Li4SbNbO6 (C2)

This crystal was modelled from Li4SbTaO6 (C2; itself made from Na2IrO3 by substitution) by replacing Ta by Nb.

How was it computed?
The geometry is from PBE (VASP, 520 eV cutoff) under symmetry constraints. Single-point runs followed with the hybrid PBE0@PBE (GPAW). Values from the machine-learned potential MACE-MPA-0 follow a separate relaxation.

Computing times, on virtual CPUs of a shared server
Method | k-points | One run
PBE (VASP) | 5×5×5 | not given
r2SCAN (VASP) | 5×5×5 | not given
PBE0@PBE (GPAW) | 3×3×3 | 2.8 min on 2 CPUs
MACE-MPA-0 | n/a | under 1 s on 1 CPU
One run is the wall time to compute the 12-atom cell from scratch, at fixed geometry with those k-points, plus any analysis of its bands, orbitals and charges, which differs between methods.

A machine-learned potential finds that this structure, once disturbed, distorts and gains at least 27 meV per atom. The PBE0@PBE k-mesh misses a band edge, which was reached by a step of 0.14 eV along the PBE bands.

Where are the atoms?
The crystal is monoclinic (C2). Its primitive cell in POSCAR format:
Li4SbNbO6
1.0
2.7361 -4.8295 0.0565
2.7361 4.8295 0.0565
-1.7527 0 4.9016
Li O Sb Nb
4 6 1 1
Direct
0.9948 0.0052 0
0.4729 0.5271 0.5
0.1745 0.8255 0.5
0.8569 0.1431 0.5
0.1052 0.4323 0.2316
0.4014 0.0328 0.2333
0.9672 0.5986 0.7667
0.5677 0.8948 0.7684
0.2592 0.2905 0.765
0.7095 0.7408 0.235
0.6606 0.3394 0
0.33 0.67 0

Nb has 6 O at 1.99 to 2.07 Å; Sb has 6 O at 2.23 to 2.32 Å.

What does the calculation predict?
Band gap (eV): PBE gives 2.40, PBE0@PBE gives 4.33
Formation energy (eV/atom): PBE gives −2.059
Volume per atom (Å³): PBE gives 10.87, MACE-MPA-0 gives 10.82

In PBE the gap is nearly direct; the valence edge is mainly O p and Sb s; the conduction edge is mainly Nb d.

What is known of its stability?
At 0 K, MACE-MPA-0 finds it unstable, with imaginary vibration at the zone centre (down to 106i cm⁻¹).